Relaxed structures: MgSnH3

Hydrostatic pressure was applied to MgSnH3. The atoms and the lattice relaxed at each pressure.

MgSnH3 (Cmcm), at 2 GPa, relaxed in PBEsol (GPAW):
{"group": "Cmcm", "cell": {"a": 3.818, "b": 12.524, "c": 4.796}, "sites": [["H", "4c", 0, 0.388, 0.75], ["H", "8f", 0, 0.1987, 0.5134], ["Mg", "4c", 0, 0.0796, 0.25], ["Sn", "4c", 0, 0.3411, 0.25]]}

MgSnH3 (Cmcm), at 4 GPa, relaxed in PBEsol (GPAW):
{"group": "Cmcm", "cell": {"a": 3.777, "b": 12.287, "c": 4.752}, "sites": [["H", "4c", 0, 0.3863, 0.75], ["H", "8f", 0, 0.1988, 0.5155], ["Mg", "4c", 0, 0.0789, 0.25], ["Sn", "4c", 0, 0.3434, 0.25]]}

MgSnH3 (Cmcm), at 6 GPa, relaxed in PBEsol (GPAW):
{"group": "Cmcm", "cell": {"a": 3.741, "b": 12.072, "c": 4.717}, "sites": [["H", "4c", 0, 0.3844, 0.75], ["H", "8f", 0, 0.199, 0.5172], ["Mg", "4c", 0, 0.0783, 0.25], ["Sn", "4c", 0, 0.3453, 0.25]]}

MgSnH3 (Cmcm), at 8 GPa, relaxed in PBEsol (GPAW):
{"group": "Cmcm", "cell": {"a": 3.707, "b": 11.887, "c": 4.686}, "sites": [["H", "4c", 0, 0.3822, 0.75], ["H", "8f", 0, 0.1995, 0.5186], ["Mg", "4c", 0, 0.078, 0.25], ["Sn", "4c", 0, 0.347, 0.25]]}
